Trigonal Li4CoAuIn2 from first principles

Li4CoAuIn2 was built from Li4CoCuIn2 (R3m; itself made from Li2PtIn by substitution) by replacing Cu by Au.

Structure relaxed by PBEsol in a DFT program. Also run on that structure: r2SCAN+rVV10. Relaxed separately: the machine-learned potential MACE-MPA-0.

Computing times, on virtual CPUs of a shared Intel Xeon (Granite Rapids) server
Method | k-points | One run
PBEsol | 10×10×10 | 67 s on 8 CPUs
r2SCAN+rVV10 | 10×10×10 | 2.1 min on 6 CPUs
MACE-MPA-0 | n/a | under 1 s on 1 CPU
One run is the wall time to compute the 8-atom cell from scratch, at fixed geometry with those k-points, plus any analysis of its bands, orbitals and charges, which differs between methods.

The density of states is a broadened average over interpolated bands, and can be 20% or more from the value at the Fermi level itself. Bulk Li4CoAuIn2 was computed with parallel spins. At its relaxed geometry under PBEsol, the lower of two antiparallel starts ends within 15 meV per magnetic atom, so the true order is left open.

Formation energy (eV/atom): PBEsol gives −0.246, MACE-MPA-0 gives −0.249
Spin moment per atom (μB): PBEsol gives 0.06, r2SCAN+rVV10 gives 0.23
Volume per atom (Å³): PBEsol gives 15.43, MACE-MPA-0 gives 16.32
Bulk modulus (GPa): MACE-MPA-0 gives 52
Density of states at E_F (states/eV per atom): PBEsol gives 0.53, r2SCAN+rVV10 gives 0.39

It has no band gap in PBEsol.

At 0 K, MACE-MPA-0 finds no imaginary vibration in a supercell of 64 atoms.

The crystal is trigonal (R3m). Its primitive cell in POSCAR format:
Li4CoAuIn2
1.0
0 0 -4.4262
1.2664 -3.6179 -2.2131
-6.4432 -3.6091 2.2131
Li Co Au In
4 1 1 2
Direct
0.5046 0.2477 0.2568
0.746 0.627 0.119
0.4961 0.7519 0.7442
0.7546 0.1227 0.632
0.9981 0.0009 0.9972
0.0032 0.4984 0.5049
0.233 0.8835 0.3495
0.2643 0.3679 0.8964